Relaxed structures: CrSi2

In CrSi2, one Cr atom in 9 was replaced by S, Hf or Ir. All runs used one cell of 27 atoms, in which the atoms and the lattice relaxed.

S substituting for Cr in CrSi2 (P6222), 1 in 9, relaxed in r2SCAN (doubtful: the cells may differ in a second way, such as a distortion that only some of them made, so their differences needn't come from the stated change):
27
Lattice="0.0019 7.6706 0.0476 6.6381 -3.8338 -0.0499 -4.4008 -0.0404 -6.3444" pbc="T T T"
Si 0.312 -1.483 -6.362
Si -4.359 6.372 -6.29
S -1.49 -0.314 -6.15
Cr 3.303 -1.908 -4.282
Si 3.279 0.668 -4.286
Cr -1.147 5.787 -4.284
Si 1.077 -0.594 -4.231
Cr 1.005 1.894 -4.2
Si -1.169 3.194 -4.232
Si 3.227 3.214 -4.238
Si 1.061 4.485 -4.229
Si -1.165 0.709 -4.12
Si 3.239 -0.66 -2.211
Cr 3.295 1.946 -2.152
Si 1.113 0.636 -2.066
Cr -1.204 1.94 -2.114
Si 1.068 3.204 -2.131
Si -1.185 4.445 -2.096
Si 3.283 4.496 -2.124
Cr 1.067 5.722 -2.143
Si -1.129 7.007 -2.071
Cr 6.608 0.018 -0.045
Si 0.133 1.142 0
Si 4.527 1.392 -0.039
Si 2.168 2.553 -0.025
Cr 4.388 3.852 0.001
Si 2.142 4.979 -0.04

S substituting for Cr in CrSi2 (P6222), 1 in 9, relaxed in PBEsol (doubtful: the cells may differ in a second way, such as a distortion that only some of them made, so their differences needn't come from the stated change):
27
Lattice="0.0023 7.6639 0.0498 6.6329 -3.8302 -0.0535 -4.3951 -0.0425 -6.3388" pbc="T T T"
Si 0.3 -1.476 -6.366
Si -4.352 6.364 -6.287
S -1.525 -0.313 -6.143
Cr 3.304 -1.906 -4.279
Si 3.276 0.665 -4.28
Cr -1.146 5.787 -4.283
Si 1.075 -0.596 -4.233
Cr 1.011 1.891 -4.198
Si -1.162 3.197 -4.229
Si 3.239 3.209 -4.239
Si 1.065 4.475 -4.226
Si -1.157 0.713 -4.121
Si 3.244 -0.661 -2.2
Si 1.119 0.629 -2.061
Cr -1.199 1.94 -2.113
Cr 3.294 1.94 -2.146
Si 1.066 3.195 -2.127
Si -1.177 4.446 -2.096
Si 3.282 4.486 -2.125
Cr 1.067 5.717 -2.14
Si -1.128 7.003 -2.068
Cr 6.604 0.018 -0.047
Si 0.128 1.149 0.004
Si 4.52 1.383 -0.039
Si 2.173 2.537 -0.021
Cr 4.385 3.848 -0.001
Si 2.146 4.979 -0.04

S substituting for Cr in CrSi2 (P6222), 1 in 9, relaxed in r2SCAN+rVV10 (doubtful: the cells may differ in a second way, such as a distortion that only some of them made, so their differences needn't come from the stated change):
27
Lattice="0.0021 7.6581 0.0482 6.6268 -3.8275 -0.0505 -4.3931 -0.041 -6.3351" pbc="T T T"
Si 0.309 -1.48 -6.354
Si -4.351 6.361 -6.281
S -1.493 -0.314 -6.142
Cr 3.297 -1.905 -4.275
Si 3.274 0.667 -4.279
Cr -1.145 5.777 -4.277
Si 1.075 -0.594 -4.225
Cr 1.005 1.891 -4.194
Si -1.166 3.19 -4.226
Si 3.223 3.209 -4.233
Si 1.059 4.477 -4.223
Si -1.162 0.708 -4.115
Si 3.234 -0.659 -2.206
Si 1.111 0.635 -2.062
Cr -1.201 1.936 -2.111
Cr 3.29 1.943 -2.148
Si 1.066 3.198 -2.128
Si -1.182 4.438 -2.093
Si 3.278 4.488 -2.121
Cr 1.065 5.712 -2.139
Si -1.127 6.996 -2.068
Cr 6.598 0.018 -0.045
Si 0.132 1.142 0.001
Si 4.518 1.388 -0.039
Si 2.165 2.546 -0.025
Cr 4.382 3.845 0.001
Si 2.139 4.971 -0.039

Hf substituting for Cr in CrSi2 (P6222), 1 in 9, relaxed in r2SCAN:
27
Lattice="0 7.6938 0 6.6962 -3.8469 -0.0001 -4.464 0 -6.3326" pbc="T T T"
Si 0.049 1.289 -6.294
Si 2.188 2.557 -6.297
Cr -0.008 3.848 -6.329
Cr 3.34 -1.916 -4.239
Si 1.13 -0.658 -4.238
Si 3.337 0.647 -4.224
Si -1.036 0.662 -4.163
Cr 1.127 1.924 -4.18
Si -1.121 3.226 -4.218
Si 3.277 3.177 -4.154
Si 1.112 4.487 -4.224
Cr -1.117 5.762 -4.229
Si 3.42 -0.67 -2.179
Si 1.036 0.662 -2.169
Cr -1.127 1.924 -2.153
Cr 3.357 1.931 -2.094
Si 1.121 3.226 -2.114
Si -1.112 4.487 -2.109
Si 3.359 4.494 -2.109
Cr 1.117 5.762 -2.104
Si -1.129 7.036 -2.095
Si 6.647 -2.558 -0.038
Si 4.508 -1.29 -0.036
Hf 2.232 -0.002 0
Si 2.232 2.641 0
Cr 0.009 3.848 -0.004
Si 2.232 5.052 0

Hf substituting for Cr in CrSi2 (P6222), 1 in 9, relaxed in PBEsol:
27
Lattice="0 7.6913 0 6.6935 -3.8457 -0.0005 -4.4619 0 -6.33" pbc="T T T"
Si 0.047 1.291 -6.294
Si 2.189 2.554 -6.297
Cr -0.009 3.847 -6.327
Cr 3.339 -1.915 -4.236
Si 1.129 -0.657 -4.236
Si 3.335 0.647 -4.222
Si -1.043 0.661 -4.163
Cr 1.126 1.924 -4.18
Si -1.118 3.224 -4.217
Si 3.282 3.178 -4.154
Si 1.111 4.484 -4.224
Cr -1.115 5.759 -4.226
Si 3.411 -0.667 -2.177
Si 1.044 0.661 -2.167
Cr -1.126 1.924 -2.151
Cr 3.355 1.931 -2.095
Si 1.118 3.224 -2.113
Si -1.111 4.484 -2.107
Si 3.359 4.493 -2.109
Cr 1.115 5.759 -2.105
Si -1.129 7.035 -2.094
Si 6.647 -2.555 -0.037
Si 4.505 -1.291 -0.034
Hf 2.231 -0.002 0
Si 2.231 2.632 0
Cr 0.01 3.847 -0.003
Si 2.231 5.057 0

Hf substituting for Cr in CrSi2 (P6222), 1 in 9, relaxed in r2SCAN+rVV10:
27
Lattice="0 7.6813 0 6.6847 -3.8407 -0.0002 -4.4563 0 -6.3243" pbc="T T T"
Si 0.049 1.287 -6.286
Si 2.185 2.552 -6.289
Cr -0.008 3.842 -6.32
Cr 3.334 -1.913 -4.234
Si 1.127 -0.657 -4.232
Si 3.331 0.646 -4.218
Si -1.035 0.661 -4.158
Cr 1.125 1.922 -4.175
Si -1.119 3.22 -4.213
Si 1.11 4.48 -4.219
Cr -1.115 5.753 -4.223
Si 3.273 3.172 -4.148
Si 3.412 -0.668 -2.176
Si 1.035 0.661 -2.166
Cr -1.125 1.922 -2.149
Cr 3.351 1.928 -2.091
Si 1.119 3.22 -2.111
Si -1.11 4.48 -2.106
Si 3.353 4.487 -2.106
Cr 1.115 5.753 -2.101
Si -1.127 7.025 -2.092
Si 6.636 -2.553 -0.038
Si 4.5 -1.288 -0.036
Hf 2.228 -0.002 0
Si 2.228 2.635 0
Cr 0.008 3.842 -0.004
Si 2.228 5.045 0

Ir substituting for Cr in CrSi2 (P6222), 1 in 9, relaxed in r2SCAN:
27
Lattice="0 7.6363 0 6.5487 -3.8182 0.0299 -4.3949 0 -6.4016" pbc="T T T"
Si 2.11 -2.51 -6.354
Si -0.011 -1.276 -6.358
Cr -0.01 3.819 -6.379
Cr 1.07 1.908 -4.269
Si -1.124 3.17 -4.259
Cr 3.261 -1.909 -4.226
Si 1.056 -0.659 -4.247
Si 3.265 0.637 -4.246
Si -1.097 0.654 -4.2
Si 3.271 3.15 -4.197
Si 1.079 4.435 -4.23
Cr -1.137 5.664 -4.225
Si 3.249 -0.669 -2.155
Si 1.068 0.654 -2.182
Si -1.108 4.435 -2.151
Cr 1.108 5.664 -2.157
Cr -1.099 1.908 -2.112
Cr 3.259 1.909 -2.126
Si 1.095 3.17 -2.123
Si 3.254 4.455 -2.105
Si -1.085 6.978 -2.135
Cr 6.53 0.001 0.027
Ir 2.183 0.117 0.01
Si 4.409 1.308 0.002
Si 6.53 2.543 0.006
Si 2.183 2.628 0.01
Si 2.183 5.087 0.01

Ir substituting for Cr in CrSi2 (P6222), 1 in 9, relaxed in PBEsol:
27
Lattice="0 7.6309 0 6.5528 -3.8154 0.0023 -4.3708 0 -6.3834" pbc="T T T"
Si 2.145 -2.524 -6.357
Si 0.027 -1.293 -6.362
Cr 2.165 0 -6.38
Si 1.079 -0.645 -4.251
Si 3.283 0.649 -4.262
Cr 1.084 1.915 -4.278
Si -1.101 3.174 -4.258
Cr 3.294 -1.889 -4.236
Si -1.088 0.663 -4.205
Si 3.277 3.161 -4.197
Si 1.095 4.447 -4.236
Cr -1.108 5.689 -4.236
Si 3.274 -0.654 -2.183
Si 1.085 0.663 -2.177
Cr -1.086 1.915 -2.104
Cr 3.257 1.927 -2.144
Si 1.099 3.174 -2.124
Si -1.097 4.447 -2.146
Si 3.268 4.464 -2.118
Cr 1.106 5.689 -2.146
Si -1.081 6.985 -2.131
Ir 2.184 0.008 0.001
Si 4.405 1.292 -0.023
Si 6.523 2.523 -0.017
Si 2.184 2.587 0.001
Cr 4.385 3.815 0
Si 2.184 5.05 0.001

Ir substituting for Cr in CrSi2 (P6222), 1 in 9, relaxed in r2SCAN+rVV10:
27
Lattice="0 7.6238 0 6.5388 -3.8119 0.0304 -4.3888 0 -6.3936" pbc="T T T"
Cr -0.011 3.814 -6.371
Si 2.107 -2.506 -6.346
Si -0.011 -1.274 -6.35
Cr 1.068 1.905 -4.263
Si -1.122 3.164 -4.253
Cr 3.256 -1.907 -4.221
Si 1.055 -0.658 -4.241
Si 3.259 0.636 -4.241
Si -1.096 0.652 -4.195
Si 3.265 3.144 -4.191
Si 1.076 4.428 -4.225
Cr -1.136 5.656 -4.22
Si 3.244 -0.668 -2.152
Si 1.066 0.652 -2.179
Cr 1.106 5.656 -2.153
Cr -1.097 1.905 -2.11
Cr 3.253 1.905 -2.122
Si 1.093 3.164 -2.12
Si -1.106 4.428 -2.148
Si 3.25 4.448 -2.102
Si -1.084 6.966 -2.132
Cr 6.52 0.002 0.028
Ir 2.18 0.116 0.01
Si 4.402 1.306 0.003
Si 6.52 2.538 0.007
Si 2.18 2.624 0.01
Si 2.18 5.08 0.01
